Relaxed structures: BaBr2

In BaBr2, one Br atom in 16 (3-fold site) was replaced by Se or I. All runs used one cell of 24 atoms, in which the atoms and the lattice relaxed.

Se substituting for Br (3-fold site) in BaBr2 (Pnma), 1 in 16, spin-polarized, relaxed in r2SCAN (VASP):
24
Lattice="-8.3401 4.9182 0.048 8.3401 4.9182 -0.048 0.0579 4.9182 -10.1042" pbc="T T T"
Br 2.986 8.478 -9.444
Br -5.354 8.735 -9.396
Ba -2.042 8.576 -8.872
Ba 6.299 8.638 -8.92
Br 0.274 11.066 -8.381
Se 0.253 6.148 -8.066
Br -3.921 6.148 -6.817
Br 4.466 6.148 -6.736
Ba 2.105 8.545 -6.312
Ba -6.235 8.669 -6.264
Br -1.178 3.693 -5.745
Br -1.178 8.603 -5.745
Br 1.196 11.066 -4.481
Br 1.24 6.148 -4.233
Ba -2.056 6.148 -3.886
Ba 6.286 6.148 -3.828
Br -4.354 8.54 -3.361
Br 3.986 8.674 -3.409
Br -0.207 3.545 -1.674
Br -0.207 8.751 -1.674
Ba -6.064 6.148 -1.442
Ba 1.984 6.148 -1.092
Br -2.83 6.148 -0.731
Br 5.246 6.148 -0.74

Se substituting for Br (3-fold site) in BaBr2 (Pnma), 1 in 16, spin-polarized, relaxed in PBEsol (VASP):
24
Lattice="-8.1635 4.8292 0.037 8.1635 4.8292 -0.037 0.0441 4.8292 -9.962" pbc="T T T"
Br 2.902 8.319 -9.308
Br -5.261 8.583 -9.271
Ba 6.167 8.488 -8.782
Ba -1.997 8.415 -8.745
Br 0.267 10.866 -8.255
Se 0.267 6.036 -7.929
Br -3.833 6.036 -6.737
Br 4.383 6.036 -6.643
Ba 2.06 8.388 -6.226
Ba -6.104 8.514 -6.189
Br -1.158 3.634 -5.671
Br -1.158 8.439 -5.671
Br 1.156 10.866 -4.421
Br 1.214 6.036 -4.174
Ba -2.018 6.036 -3.819
Ba 6.138 6.036 -3.766
Br -4.281 8.389 -3.309
Br 3.883 8.514 -3.346
Br -0.218 3.489 -1.666
Br -0.218 8.584 -1.666
Ba -5.954 6.036 -1.431
Ba 1.933 6.036 -1.081
Br -2.775 6.036 -0.716
Br 5.133 6.036 -0.721

I substituting for Br (3-fold site) in BaBr2 (Pnma), 1 in 16, relaxed in r2SCAN (VASP):
24
Lattice="-8.3787 5.0046 0.0101 8.3787 5.0046 -0.0101 0.0122 5.0046 -9.9974" pbc="T T T"
Br -5.369 8.766 -9.301
Br 3.009 8.75 -9.311
Ba 6.253 8.71 -8.828
Ba -2.126 8.806 -8.818
Br 0.218 11.26 -8.323
I 0.28 6.256 -8.25
Br -3.968 6.256 -6.675
Br 4.423 6.256 -6.681
Ba -6.256 8.751 -6.153
Ba 2.123 8.765 -6.163
Br -1.203 3.721 -5.687
Br -1.203 8.79 -5.687
Br 1.221 6.256 -4.272
Br 1.18 11.26 -4.328
Ba -2.074 6.256 -3.861
Ba 6.272 6.256 -3.793
Br -4.405 8.728 -3.314
Br 3.974 8.789 -3.324
Br -0.219 3.733 -1.677
Br -0.219 8.779 -1.677
Ba -6.216 6.256 -1.267
Ba 2.056 6.256 -1.145
Br -2.965 6.256 -0.742
Br 5.361 6.256 -0.69

I substituting for Br (3-fold site) in BaBr2 (Pnma), 1 in 16, relaxed in PBEsol (VASP):
24
Lattice="-8.2162 4.917 0.011 8.2162 4.917 -0.011 0.0132 4.917 -9.8429" pbc="T T T"
Br -5.267 8.616 -9.162
Br 2.95 8.593 -9.173
Ba 6.137 8.556 -8.682
Ba -2.08 8.653 -8.671
Br 0.232 11.063 -8.183
I 0.287 6.146 -8.116
Br -3.884 6.146 -6.58
Br 4.349 6.146 -6.588
Ba -6.13 8.597 -6.067
Ba 2.086 8.613 -6.078
Br -1.175 3.657 -5.597
Br -1.175 8.636 -5.597
Br 1.153 11.063 -4.266
Br 1.196 6.146 -4.214
Ba -2.039 6.146 -3.797
Ba 6.145 6.146 -3.727
Br -4.327 8.577 -3.258
Br 3.889 8.632 -3.269
Br -0.224 3.664 -1.652
Br -0.224 8.629 -1.652
Ba -6.103 6.146 -1.253
Ba 2.012 6.146 -1.135
Br -2.906 6.146 -0.729
Br 5.258 6.146 -0.67
